Relaxed structures: Al3S4

In Al3S4, one Al atom in 12 (6-fold site) was replaced by Ga or Pb. All runs used one cell of 28 atoms, in which the atoms and the lattice relaxed.

Al3S4 (I41/amd), relaxed in PBEsol (VASP):
{"group": "I4_1/amd", "origin": 2, "cell": {"a": 7.07, "c": 9.992}, "sites": [["Al", "4b", 0, 0.25, 0.375], ["Al", "8c", 0, 0, 0], ["S", "16h", 0, 0.0145, 0.7573]]}

Ga substituting for Al (6-fold site) in Al3S4 (I41/amd), 1 in 12, relaxed in PBEsol (VASP):
{"group": "P2/m", "cell": {"a": 7.099, "b": 7.118, "c": 9.982, "beta": 90.09}, "sites": [["Al", "1d", 0.5, 0, 0], ["Al", "1f", 0, 0.5, 0.5], ["Al", "1h", 0.5, 0.5, 0.5], ["Al", "2m", 0.2525, 0, 0.3776], ["Al", "2n", 0.2575, 0.5, 0.1229], ["Al", "4o", 0.2467, 0.2509, 0.7505], ["Ga", "1a", 0, 0, 0], ["S", "2m", 0.0178, 0, 0.7422], ["S", "2m", 0.4833, 0, 0.7555], ["S", "2n", 0.0112, 0.5, 0.7437], ["S", "2n", 0.4824, 0.5, 0.7393], ["S", "4o", 0.2521, 0.2683, 0.5067], ["S", "4o", 0.2623, 0.2432, 0.9907]]}

Pb substituting for Al (6-fold site) in Al3S4 (I41/amd), 1 in 12, relaxed in PBEsol (VASP):
{"group": "P2/m", "cell": {"a": 7.284, "b": 7.17, "c": 10.02, "beta": 91.47}, "sites": [["Al", "1b", 0, 0.5, 0], ["Al", "1c", 0, 0, 0.5], ["Al", "1e", 0.5, 0.5, 0], ["Al", "2m", 0.2422, 0, 0.1219], ["Al", "2n", 0.2505, 0.5, 0.3698], ["Al", "4o", 0.2464, 0.2533, 0.7546], ["Pb", "1g", 0.5, 0, 0.5], ["S", "2m", 0.0151, 0, 0.7451], ["S", "2m", 0.4705, 0, 0.7784], ["S", "2n", 0.0142, 0.5, 0.7635], ["S", "2n", 0.4819, 0.5, 0.7567], ["S", "4o", 0.22, 0.2563, 0.5139], ["S", "4o", 0.2461, 0.273, 0.9966]]}
